Relaxed structures: Mo7RuN8

In Mo7RuN8, one N atom in 16 (site 4 of 4) was replaced by C or F. All runs used one cell of 32 atoms, in which the atoms and the lattice relaxed.

Mo7RuN8 (P3m1), relaxed in r2SCAN+D3(BJ)-ATM:
{"group": "P3m1", "cell": {"a": 5.717, "c": 5.636}, "sites": [["Mo", "1a", 0, 0, 0.4734], ["Mo", "3d", 0.0297, 0.5148, 0.9955], ["Mo", "3d", 0.5133, 0.0267, 0.4948], ["N", "1b", "1/3", "2/3", 0.7174], ["N", "1c", "2/3", "1/3", 0.2157], ["N", "3d", 0.1678, 0.3356, 0.252], ["N", "3d", 0.3431, 0.1716, 0.7526], ["Ru", "1a", 0, 0, 0.9631]]}

C substituting for N (site 4 of 4) in Mo7RuN8 (P3m1), 1 in 16, relaxed in r2SCAN:
{"group": "P3m1", "cell": {"a": 5.74, "c": 11.274}, "sites": [["C", "1b", "1/3", "2/3", 0.3615], ["Mo", "1a", 0, 0, 0.238], ["Mo", "1a", 0, 0, 0.7366], ["Mo", "3d", 0.0294, 0.5147, 0.497], ["Mo", "3d", 0.0297, 0.5148, 0.998], ["Mo", "3d", 0.5107, 0.0215, 0.2487], ["Mo", "3d", 0.5139, 0.0278, 0.7474], ["N", "1b", "1/3", "2/3", 0.8586], ["N", "1c", "2/3", "1/3", 0.1048], ["N", "1c", "2/3", "1/3", 0.611], ["N", "3d", 0.1673, 0.3346, 0.6247], ["N", "3d", 0.168, 0.3359, 0.1255], ["N", "3d", 0.3424, 0.1712, 0.3757], ["N", "3d", 0.3428, 0.1714, 0.876], ["Ru", "1a", 0, 0, 0.4828], ["Ru", "1a", 0, 0, 0.9822]]}

C substituting for N (site 4 of 4) in Mo7RuN8 (P3m1), 1 in 16, relaxed in PBEsol:
{"group": "P3m1", "cell": {"a": 5.681, "c": 11.254}, "sites": [["C", "1b", "1/3", "2/3", 0.3643], ["Mo", "1a", 0, 0, 0.2387], ["Mo", "1a", 0, 0, 0.7372], ["Mo", "3d", 0.0219, 0.511, 0.4969], ["Mo", "3d", 0.0234, 0.5117, 0.9975], ["Mo", "3d", 0.5059, 0.0118, 0.2481], ["Mo", "3d", 0.5099, 0.0198, 0.7472], ["N", "1b", "1/3", "2/3", 0.861], ["N", "1c", "2/3", "1/3", 0.1075], ["N", "1c", "2/3", "1/3", 0.6132], ["N", "3d", 0.1679, 0.3357, 0.6246], ["N", "3d", 0.1685, 0.3371, 0.125], ["N", "3d", 0.3417, 0.1709, 0.3744], ["N", "3d", 0.3418, 0.1709, 0.8748], ["Ru", "1a", 0, 0, 0.4835], ["Ru", "1a", 0, 0, 0.9832]]}

C substituting for N (site 4 of 4) in Mo7RuN8 (P3m1), 1 in 16, relaxed in r2SCAN+D3(BJ)-ATM:
{"group": "P3m1", "cell": {"a": 5.725, "c": 11.261}, "sites": [["C", "1b", "1/3", "2/3", 0.3616], ["Mo", "1a", 0, 0, 0.2382], ["Mo", "1a", 0, 0, 0.7369], ["Mo", "3d", 0.0289, 0.5144, 0.4969], ["Mo", "3d", 0.0293, 0.5147, 0.9978], ["Mo", "3d", 0.5103, 0.0206, 0.2485], ["Mo", "3d", 0.5136, 0.0272, 0.7472], ["N", "1b", "1/3", "2/3", 0.8585], ["N", "1c", "2/3", "1/3", 0.1048], ["N", "1c", "2/3", "1/3", 0.6109], ["N", "3d", 0.1673, 0.3347, 0.6248], ["N", "3d", 0.1681, 0.3362, 0.1255], ["N", "3d", 0.3422, 0.1711, 0.3757], ["N", "3d", 0.3424, 0.1712, 0.8759], ["Ru", "1a", 0, 0, 0.483], ["Ru", "1a", 0, 0, 0.9827]]}

F substituting for N (site 4 of 4) in Mo7RuN8 (P3m1), 1 in 16, relaxed in r2SCAN:
32
Lattice="5.7096 0 0 -2.8548 4.9786 -0.0011 0 -0.0027 11.4564" pbc="T T T"
N 2.841 1.64 1.264
N -0.013 1.688 1.381
N -1.43 4.115 1.497
N 1.403 4.115 1.497
Mo -0.013 0.109 2.727
Mo 2.841 0.144 2.76
Mo 1.544 2.333 2.761
Mo 4.139 2.333 2.761
F -0.013 3.288 3.879
N 2.841 3.309 4.204
N 1.482 0.851 4.32
N 4.201 0.851 4.32
Ru 2.841 4.942 5.506
Mo 2.841 0.107 5.793
Mo 1.521 2.541 5.816
Mo 4.161 2.541 5.816
N -0.013 1.676 7.079
N 2.841 1.679 7.125
N -1.439 4.144 7.261
N 1.412 4.144 7.261
Mo -0.013 0.113 8.489
Mo 2.841 0.093 8.602
Mo 1.447 2.382 8.602
Mo 4.235 2.382 8.602
N -0.013 3.324 9.886
N 2.841 3.294 9.972
N 1.446 0.841 10.089
N 4.237 0.841 10.089
Ru 2.841 4.918 11.265
Mo -1.326 2.602 11.416
Mo 1.299 2.602 11.416
Mo -0.013 4.845 11.422

F substituting for N (site 4 of 4) in Mo7RuN8 (P3m1), 1 in 16, relaxed in PBEsol:
32
Lattice="5.6679 0 0 -2.8339 4.929 0.011 0 0.0253 11.3736" pbc="T T T"
N 2.821 1.631 1.278
N -0.013 1.651 1.326
N -1.427 4.087 1.449
N 1.401 4.087 1.449
Mo 2.821 0.138 2.722
Mo 1.512 2.334 2.724
Mo 4.129 2.334 2.724
Mo -0.013 0.122 2.826
F -0.013 3.265 4.003
N 2.821 3.256 4.144
N 1.45 0.836 4.249
N 4.192 0.836 4.249
Mo 2.821 0.159 5.748
Mo 1.521 2.484 5.741
Mo 4.12 2.484 5.741
Ru 2.821 4.901 5.765
N -0.013 1.686 7.015
N 2.821 1.689 7.102
N -1.426 4.134 7.124
N 1.399 4.134 7.124
Mo 2.821 0.043 8.521
Mo -0.013 0.114 8.528
Mo -1.393 2.452 8.524
Mo 1.366 2.452 8.524
N -0.013 3.323 9.877
N 2.821 3.298 9.861
N 1.418 0.856 9.97
N 4.223 0.856 9.97
Mo -1.38 2.574 11.324
Mo 1.353 2.574 11.324
Mo -0.013 4.861 11.334
Ru 2.821 4.892 11.315

F substituting for N (site 4 of 4) in Mo7RuN8 (P3m1), 1 in 16, relaxed in r2SCAN+D3(BJ)-ATM:
32
Lattice="5.6961 0 0 -2.848 4.9671 -0.0015 0 -0.0035 11.4338" pbc="T T T"
N 2.835 1.637 1.263
N -0.013 1.682 1.372
N -1.427 4.105 1.492
N 1.4 4.105 1.492
Mo -0.013 0.11 2.729
Mo 2.835 0.142 2.755
Mo 1.537 2.328 2.755
Mo 4.133 2.328 2.755
F -0.013 3.283 3.884
N 2.835 3.302 4.194
N 1.475 0.847 4.312
N 4.194 0.847 4.312
Ru 2.835 4.93 5.51
Mo 2.835 0.101 5.781
Mo 1.517 2.536 5.8
Mo 4.153 2.536 5.8
N -0.013 1.672 7.061
N 2.835 1.674 7.109
N -1.436 4.134 7.241
N 1.409 4.134 7.241
Mo -0.013 0.113 8.478
Mo 2.835 0.088 8.583
Mo 1.44 2.38 8.583
Mo 4.229 2.38 8.583
N -0.013 3.317 9.868
N 2.835 3.291 9.949
N 1.442 0.839 10.067
N 4.227 0.839 10.067
Ru 2.835 4.904 11.249
Mo -1.327 2.592 11.391
Mo 1.3 2.592 11.391
Mo -0.013 4.835 11.399
